Relaxed structures: AlF3

Biaxial strain was applied to AlF3 in the (001) plane. Positive strain is tensile. The atoms and the rest of the lattice relaxed, so that the only stress is the imposed one.

AlF3 (Pm-3m), relaxed in LDA (Quantum ESPRESSO):
{"group": "Pm-3m", "cell": {"a": 3.572}, "sites": [["Al", "1a", 0, 0, 0], ["F", "3d", 0, 0, 0.5]]}

AlF3 (Pm-3m), relaxed in r2SCAN+D3(BJ) (GPAW):
{"group": "Pm-3m", "cell": {"a": 3.609}, "sites": [["Al", "1a", 0, 0, 0], ["F", "3d", 0, 0, 0.5]]}

AlF3 (Pm-3m), relaxed in WC (SIESTA):
{"group": "Pm-3m", "cell": {"a": 3.624}, "sites": [["Al", "1a", 0, 0, 0], ["F", "3d", 0, 0, 0.5]]}

AlF3 (Pm-3m), -2% biaxial strain in the (001) plane, relaxed in r2SCAN (VASP):
{"group": "P4/mmm", "cell": {"a": 3.52, "c": 3.612}, "sites": [["Al", "1a", 0, 0, 0], ["F", "1b", 0, 0, 0.5], ["F", "2f", 0, 0.5, 0]]}

AlF3 (Pm-3m), -2% biaxial strain in the (001) plane, relaxed in PBEsol (ABINIT):
{"group": "P4/mmm", "cell": {"a": 3.531, "c": 3.621}, "sites": [["Al", "1a", 0, 0, 0], ["F", "1b", 0, 0, 0.5], ["F", "2f", 0, 0.5, 0]]}

AlF3 (Pm-3m), -2% biaxial strain in the (001) plane, relaxed in LDA (Quantum ESPRESSO):
{"group": "P4/mmm", "cell": {"a": 3.5, "c": 3.59}, "sites": [["Al", "1a", 0, 0, 0], ["F", "1b", 0, 0, 0.5], ["F", "2f", 0, 0.5, 0]]}

AlF3 (Pm-3m), -2% biaxial strain in the (001) plane, relaxed in r2SCAN+D3(BJ) (GPAW):
{"group": "P4/mmm", "cell": {"a": 3.537, "c": 3.629}, "sites": [["Al", "1a", 0, 0, 0], ["F", "1b", 0, 0, 0.5], ["F", "2f", 0, 0.5, 0]]}

AlF3 (Pm-3m), -2% biaxial strain in the (001) plane, relaxed in WC (SIESTA):
{"group": "P4/mmm", "cell": {"a": 3.551, "c": 3.638}, "sites": [["Al", "1a", 0, 0, 0], ["F", "1b", 0, 0, 0.5], ["F", "2f", 0, 0.5, 0]]}

AlF3 (Pm-3m), -1% biaxial strain in the (001) plane, relaxed in r2SCAN (VASP):
{"group": "P4/mmm", "cell": {"a": 3.556, "c": 3.602}, "sites": [["Al", "1a", 0, 0, 0], ["F", "1b", 0, 0, 0.5], ["F", "2f", 0, 0.5, 0]]}

AlF3 (Pm-3m), -1% biaxial strain in the (001) plane, relaxed in PBEsol (ABINIT):
{"group": "P4/mmm", "cell": {"a": 3.567, "c": 3.612}, "sites": [["Al", "1a", 0, 0, 0], ["F", "1b", 0, 0, 0.5], ["F", "2f", 0, 0.5, 0]]}

AlF3 (Pm-3m), -1% biaxial strain in the (001) plane, relaxed in LDA (Quantum ESPRESSO):
{"group": "P4/mmm", "cell": {"a": 3.536, "c": 3.58}, "sites": [["Al", "1a", 0, 0, 0], ["F", "1b", 0, 0, 0.5], ["F", "2f", 0, 0.5, 0]]}

AlF3 (Pm-3m), -1% biaxial strain in the (001) plane, relaxed in r2SCAN+D3(BJ) (GPAW):
{"group": "P4/mmm", "cell": {"a": 3.573, "c": 3.619}, "sites": [["Al", "1a", 0, 0, 0], ["F", "1b", 0, 0, 0.5], ["F", "2f", 0, 0.5, 0]]}

AlF3 (Pm-3m), -1% biaxial strain in the (001) plane, relaxed in WC (SIESTA):
{"group": "P4/mmm", "cell": {"a": 3.587, "c": 3.632}, "sites": [["Al", "1a", 0, 0, 0], ["F", "1b", 0, 0, 0.5], ["F", "2f", 0, 0.5, 0]]}

AlF3 (Pm-3m), +1% biaxial strain in the (001) plane, relaxed in r2SCAN (VASP):
{"group": "P4/mmm", "cell": {"a": 3.628, "c": 3.583}, "sites": [["Al", "1a", 0, 0, 0], ["F", "1b", 0, 0, 0.5], ["F", "2f", 0, 0.5, 0]]}

AlF3 (Pm-3m), +1% biaxial strain in the (001) plane, relaxed in PBEsol (ABINIT):
{"group": "P4/mmm", "cell": {"a": 3.639, "c": 3.595}, "sites": [["Al", "1a", 0, 0, 0], ["F", "1b", 0, 0, 0.5], ["F", "2f", 0, 0.5, 0]]}

AlF3 (Pm-3m), +1% biaxial strain in the (001) plane, relaxed in LDA (Quantum ESPRESSO):
{"group": "P4/mmm", "cell": {"a": 3.608, "c": 3.563}, "sites": [["Al", "1a", 0, 0, 0], ["F", "1b", 0, 0, 0.5], ["F", "2f", 0, 0.5, 0]]}

AlF3 (Pm-3m), +1% biaxial strain in the (001) plane, relaxed in r2SCAN+D3(BJ) (GPAW):
{"group": "P4/mmm", "cell": {"a": 3.646, "c": 3.6}, "sites": [["Al", "1a", 0, 0, 0], ["F", "1b", 0, 0, 0.5], ["F", "2f", 0, 0.5, 0]]}

AlF3 (Pm-3m), +1% biaxial strain in the (001) plane, relaxed in WC (SIESTA):
{"group": "P4/mmm", "cell": {"a": 3.66, "c": 3.618}, "sites": [["Al", "1a", 0, 0, 0], ["F", "1b", 0, 0, 0.5], ["F", "2f", 0, 0.5, 0]]}

AlF3 (Pm-3m), +2% biaxial strain in the (001) plane, relaxed in r2SCAN (VASP):
{"group": "P4/mmm", "cell": {"a": 3.664, "c": 3.574}, "sites": [["Al", "1a", 0, 0, 0], ["F", "1b", 0, 0, 0.5], ["F", "2f", 0, 0.5, 0]]}

AlF3 (Pm-3m), +2% biaxial strain in the (001) plane, relaxed in PBEsol (ABINIT):
{"group": "P4/mmm", "cell": {"a": 3.675, "c": 3.586}, "sites": [["Al", "1a", 0, 0, 0], ["F", "1b", 0, 0, 0.5], ["F", "2f", 0, 0.5, 0]]}

AlF3 (Pm-3m), +2% biaxial strain in the (001) plane, relaxed in LDA (Quantum ESPRESSO):
{"group": "P4/mmm", "cell": {"a": 3.643, "c": 3.555}, "sites": [["Al", "1a", 0, 0, 0], ["F", "1b", 0, 0, 0.5], ["F", "2f", 0, 0.5, 0]]}

AlF3 (Pm-3m), +2% biaxial strain in the (001) plane, relaxed in r2SCAN+D3(BJ) (GPAW):
{"group": "P4/mmm", "cell": {"a": 3.682, "c": 3.591}, "sites": [["Al", "1a", 0, 0, 0], ["F", "1b", 0, 0, 0.5], ["F", "2f", 0, 0.5, 0]]}

AlF3 (Pm-3m), +2% biaxial strain in the (001) plane, relaxed in WC (SIESTA):
{"group": "P4/mmm", "cell": {"a": 3.696, "c": 3.612}, "sites": [["Al", "1a", 0, 0, 0], ["F", "1b", 0, 0, 0.5], ["F", "2f", 0, 0.5, 0]]}

AlF3 (Pm-3m), +2% biaxial strain in the (001) plane, other dimensions held, relaxed in r2SCAN (VASP):
{"group": "P4/mmm", "cell": {"a": 3.664, "c": 3.592}, "sites": [["Al", "1a", 0, 0, 0], ["F", "1b", 0, 0, 0.5], ["F", "2f", 0, 0.5, 0]]}

AlF3 (Pm-3m), +2% biaxial strain in the (001) plane, other dimensions held, relaxed in PBEsol (ABINIT):
{"group": "P4/mmm", "cell": {"a": 3.675, "c": 3.603}, "sites": [["Al", "1a", 0, 0, 0], ["F", "1b", 0, 0, 0.5], ["F", "2f", 0, 0.5, 0]]}

AlF3 (Pm-3m), +2% biaxial strain in the (001) plane, other dimensions held, relaxed in LDA (Quantum ESPRESSO):
{"group": "P4/mmm", "cell": {"a": 3.643, "c": 3.572}, "sites": [["Al", "1a", 0, 0, 0], ["F", "1b", 0, 0, 0.5], ["F", "2f", 0, 0.5, 0]]}

AlF3 (Pm-3m), +2% biaxial strain in the (001) plane, other dimensions held, relaxed in r2SCAN+D3(BJ) (GPAW):
{"group": "P4/mmm", "cell": {"a": 3.682, "c": 3.609}, "sites": [["Al", "1a", 0, 0, 0], ["F", "1b", 0, 0, 0.5], ["F", "2f", 0, 0.5, 0]]}

AlF3 (Pm-3m), +2% biaxial strain in the (001) plane, other dimensions held, relaxed in WC (SIESTA):
{"group": "P4/mmm", "cell": {"a": 3.696, "c": 3.624}, "sites": [["Al", "1a", 0, 0, 0], ["F", "1b", 0, 0, 0.5], ["F", "2f", 0, 0.5, 0]]}
